Relaxed structures: La6Al7

In La6Al7, one La atom in 12 (16-fold site) was replaced by Y, Pr or Gd. All runs used one cell of 26 atoms, in which the atoms and the lattice relaxed.

La6Al7 (R-3m), relaxed in PBEsol:
{"group": "R-3m", "cell": {"a": 5.793, "c": 32.575}, "sites": [["Al", "3a", 0, 0, 0], ["Al", "18h", 0.0045, 0.5023, 0.4037], ["La", "6c", 0, 0, 0.1646], ["La", "6c", 0, 0, 0.3536], ["La", "6c", 0, 0, 0.4469]]}

Y substituting for La (16-fold site) in La6Al7 (R-3m), 1 in 12, relaxed in PBEsol:
26
Lattice="-2.8848 4.9966 0 2.8848 4.9966 0 2.8848 1.6655 -21.6558" pbc="T T T"
Al 0 6.662 -21.647
Y 2.885 4.997 -21.045
Al 1.463 7.507 -19.401
Al 4.307 7.507 -19.401
Al 2.885 9.97 -19.401
La 2.885 4.997 -17.952
La 0 6.662 -16.338
La 2.885 8.328 -16.218
La 2.885 4.997 -14.54
Al 1.462 2.487 -13.128
Al 0 5.019 -13.128
Al 1.423 7.484 -13.128
La 2.885 4.997 -11.496
Al 2.885 8.328 -10.833
La 0 6.662 -10.168
Al 1.462 4.175 -8.535
Al 2.885 6.639 -8.535
Al 1.423 9.172 -8.535
La 0 6.662 -7.126
La 0 3.331 -5.452
La 2.885 4.997 -5.324
La 0 6.662 -3.667
Al 0 1.697 -2.238
Al -1.416 4.148 -2.238
Al 1.416 4.148 -2.238
La 0 6.662 -0.64

Y substituting for La (16-fold site) in La6Al7 (R-3m), 1 in 12, relaxed in r2SCAN:
26
Lattice="-2.9179 5.0539 0 2.9179 5.0539 0 2.9179 1.6846 -21.9779" pbc="T T T"
Al 2.918 1.685 -21.972
Y 2.918 5.054 -21.361
Al 1.478 7.592 -19.721
Al 4.358 7.592 -19.721
Al 2.918 10.086 -19.721
La 2.918 5.054 -18.242
La 0 6.739 -16.578
La 2.918 8.423 -16.454
La 2.918 5.054 -14.747
Al 1.478 2.516 -13.295
Al 0 5.076 -13.295
Al 1.44 7.57 -13.295
La 2.918 5.054 -11.665
Al 0 3.369 -10.991
La 0 6.739 -10.317
Al 1.478 4.223 -8.687
Al 2.918 6.717 -8.687
Al 1.44 9.277 -8.687
La 0 6.739 -7.24
La 0 3.369 -5.534
La 2.918 5.054 -5.405
La 0 6.739 -3.711
Al 0 1.716 -2.241
Al -1.431 4.196 -2.241
Al 1.431 4.196 -2.241
La 0 6.739 -0.653

Gd substituting for La (16-fold site) in La6Al7 (R-3m), 1 in 12, spin-polarized, relaxed in PBEsol:
26
Lattice="-2.8868 5.0001 0 2.8868 5.0001 0 2.8868 1.6667 -21.6499" pbc="T T T"
Al 0 6.667 -21.64
Gd 2.887 5 -21.016
Al 1.464 7.512 -19.393
Al 4.31 7.512 -19.393
Al 2.887 9.977 -19.393
La 2.887 5 -17.973
La 0 6.667 -16.33
La 2.887 8.333 -16.207
La 2.887 5 -14.535
Al 1.463 2.489 -13.123
Al 0 5.023 -13.123
Al 1.424 7.489 -13.123
La 2.887 5 -11.495
Al 2.887 8.333 -10.829
La 0 6.667 -10.164
Al 1.463 4.178 -8.534
Al 2.887 6.644 -8.534
Al 1.424 9.178 -8.534
La 0 6.667 -7.124
La 0 3.333 -5.454
La 2.887 5 -5.325
La 0 6.667 -3.668
Al 0 1.697 -2.242
Al -1.417 4.152 -2.242
Al 1.417 4.152 -2.242
La 0 6.667 -0.637

Gd substituting for La (16-fold site) in La6Al7 (R-3m), 1 in 12, spin-polarized, relaxed in r2SCAN:
26
Lattice="-2.9207 5.0589 0 2.9207 5.0589 0 2.9207 1.6863 -21.9792" pbc="T T T"
Al 0 6.745 -21.97
Gd 2.921 5.059 -21.343
Al 1.48 7.599 -19.715
Al 4.362 7.599 -19.715
Al 2.921 10.095 -19.715
La 2.921 5.059 -18.256
La 0 6.745 -16.574
La 2.921 8.431 -16.45
La 2.921 5.059 -14.742
Al 1.479 2.518 -13.297
Al 0 5.081 -13.297
Al 1.441 7.577 -13.297
La 2.921 5.059 -11.667
Al 2.921 8.431 -10.994
La 0 6.745 -10.321
Al 1.48 4.227 -8.69
Al 2.921 6.723 -8.69
Al 1.441 9.286 -8.69
La 0 6.745 -7.245
La 0 3.373 -5.539
La 2.921 5.059 -5.41
La 0 6.745 -3.711
Al 0 1.717 -2.248
Al -1.434 4.2 -2.248
Al 1.434 4.2 -2.248
La 0 6.745 -0.647
